Relaxed structures: GaAl

In GaAl, a fraction x of the Ga atoms was replaced by Tl. Every composition used one cell of 8 atoms with 4 of these sites, and the atoms and the lattice relaxed.

GaAl (R-3m), relaxed in PBEsol (VASP) (doubtful):
{"group": "R-3m", "cell": {"a": 2.884, "c": 13.92}, "sites": [["Al", "3b", 0, 0, 0.5], ["Ga", "3a", 0, 0, 0]]}

TlGaAl2 (P2/m), relaxed in PBEsol (VASP) (doubtful):
{"group": "P2/m", "cell": {"a": 5.055, "b": 3.236, "c": 5.091, "beta": 106.26}, "sites": [["Al", "1e", 0.5, 0.5, 0], ["Al", "1g", 0.5, 0, 0.5], ["Ga", "1a", 0, 0, 0], ["Tl", "1f", 0, 0.5, 0.5]]}

TlAl (R-3m), relaxed in PBEsol (VASP) (doubtful):
{"group": "R-3m", "cell": {"a": 3.256, "c": 15.088}, "sites": [["Al", "3b", 0, 0, 0.5], ["Tl", "3a", 0, 0, 0]]}
